Relaxed structures: HfZr3V2N6

One point defect at a time was put into HfZr3V2N6: Zr vacancy (site 2 of 2); N interstitial. The perfect cell has 24 atoms. Its lattice was held, and the atoms relaxed.

HfZr3V2N6 (P-1), relaxed in r2SCAN:
{"group": "P-1", "cell": {"a": 3.156, "b": 5.427, "c": 8.251, "alpha": 108.35, "beta": 101.02, "gamma": 90.0}, "sites": [["Hf", "1d", 0.5, 0, 0], ["N", "2i", 0.0847, 0.9151, 0.1697], ["N", "2i", 0.2455, 0.761, 0.4915], ["N", "2i", 0.4144, 0.583, 0.8287], ["V", "2i", 0.3268, 0.1488, 0.6519], ["Zr", "1c", 0, 0.5, 0], ["Zr", "2i", 0.1686, 0.3245, 0.3374]]}

HfZr3V2N6 (started in P-1), relaxed in PBEsol (doubtful: it relaxed to a cell whose proportions differ from the given one's by over 8%):
{"group": "C2/m", "cell": {"a": 16.085, "b": 3.131, "c": 5.379, "beta": 108.8}, "sites": [["Hf", "2b", 0, 0.5, 0], ["N", "4i", 0.086, 0, 0.9147], ["N", "4i", 0.0865, 0.5, 0.4206], ["N", "4i", 0.2455, 0, 0.7653], ["V", "4i", 0.1722, 0.5, 0.8481], ["Zr", "2c", 0, 0, 0.5], ["Zr", "4i", 0.1692, 0, 0.3264]]}

A neutral Zr vacancy (site 2 of 2) in HfZr3V2N6 (P-1), 24-atom cell, spin-polarized, relaxed in r2SCAN:
23
Lattice="-1.8475 -3.1559 5.103 -1.8475 3.1559 5.103 -6.3289 1.578 -5.0539" pbc="T T T"
N -6.332 -0.066 -1.147
Zr -5.487 1.578 -0.011
Zr -2.689 0 0.06
N -7.242 -1.588 1.282
N -7.269 1.581 1.326
N -4.535 0.029 1.394
N -4.529 3.129 1.382
V -3.595 1.518 2.532
V -3.553 -1.517 2.565
V -6.471 -0.061 2.587
V -6.429 3.216 2.62
N -5.489 -1.607 3.758
N -5.495 1.605 3.771
N -2.755 3.153 3.827
N -2.782 0.01 3.871
N -8.18 0.066 3.957
Zr -4.617 -0.003 4.996
Hf -1.848 -1.578 5.103
Hf -1.848 1.578 5.103
Zr -7.254 1.581 5.259
N -3.692 -1.512 6.299
N -3.692 1.512 6.298
Zr -2.771 0 7.655

A neutral Zr vacancy (site 2 of 2) in HfZr3V2N6 (P-1), 24-atom cell, spin-polarized, relaxed in PBEsol (doubtful: it relaxed to a cell whose proportions differ from the given one's by over 8%):
23
Lattice="-1.8255 -3.1309 5.06 -1.8255 3.1309 5.06 -6.2823 1.5655 -5.0217" pbc="T T T"
N -6.252 -0.079 -1.183
Zr -5.415 1.568 -0.118
Zr -2.693 -0.002 0.156
N -7.148 -1.56 1.301
N -7.173 1.575 1.288
N -4.513 3.074 1.342
N -4.51 0.049 1.421
V -6.266 0.119 2.517
V -3.724 1.667 2.533
V -3.667 -1.684 2.581
V -6.21 3.03 2.565
N -5.424 -1.614 3.677
N -2.786 -0.005 3.797
N -5.42 1.622 3.757
N -2.761 3.122 3.81
N -8.071 0.079 3.863
Zr -4.575 -0.002 4.939
Hf -1.826 -1.565 5.06
Hf -1.826 1.565 5.06
Zr -7.184 1.568 5.22
N -3.681 -1.486 6.282
N -3.688 1.486 6.295
Zr -2.738 0 7.59

A neutral N interstitial in HfZr3V2N6 (P-1), 24-atom cell, relaxed in r2SCAN:
25
Lattice="-1.8475 -3.1559 5.103 -1.8475 3.1559 5.103 -6.3289 1.578 -5.0539" pbc="T T T"
N -5.277 1.566 -3.467
Zr -7.228 1.594 -2.481
N -6.105 0.15 -1.336
N -3.62 1.586 -1.217
Zr -2.735 -0.012 -0.042
Zr -5.449 1.577 0.133
N -7.292 1.579 1.286
N -1.851 1.576 1.264
N -4.544 -0.014 1.354
V -3.92 -1.513 2.593
V -6.163 -0.208 2.643
V -3.618 1.483 2.596
V -6.174 3.38 2.649
N -3.111 3.196 3.565
N -5.493 1.561 3.721
N -7.945 -0.143 3.774
N -2.794 -0.052 3.821
N -9.225 1.57 4.554
Hf -1.922 -1.537 5.107
Zr -4.628 0.013 5.098
Hf -1.905 1.525 5.09
Zr -7.298 1.593 5.106
N -3.684 1.576 6.359
N -6.418 0.056 6.479
Zr -2.801 -0.01 7.657

A neutral N interstitial in HfZr3V2N6 (P-1), 24-atom cell, relaxed in PBEsol (doubtful: it relaxed to a cell whose proportions differ from the given one's by over 8%):
25
Lattice="-1.8255 -3.1309 5.06 -1.8255 3.1309 5.06 -6.2823 1.5655 -5.0217" pbc="T T T"
N -5.253 1.56 -3.455
Zr -7.175 1.571 -2.472
N -6.052 0.134 -1.34
Zr -2.724 -0.012 -0.056
Zr -5.389 1.559 0.107
N -4.5 -0.02 1.347
N -7.204 1.572 1.31
N -1.854 1.559 1.266
N -4.517 3.164 1.387
V -3.778 -1.486 2.553
V -6.136 -0.156 2.593
V -3.647 1.446 2.561
V -6.128 3.336 2.601
N -3.066 3.121 3.516
N -7.894 -0.134 3.74
N -5.448 1.544 3.666
N -5.399 -1.549 3.785
N -2.77 -0.021 3.788
N -9.143 1.575 4.516
Hf -1.891 -1.502 5.086
Zr -4.591 0.002 5.055
Hf -1.882 1.516 5.071
Zr -7.219 1.576 5.078
N -3.674 1.566 6.326
Zr -2.765 -0.004 7.592
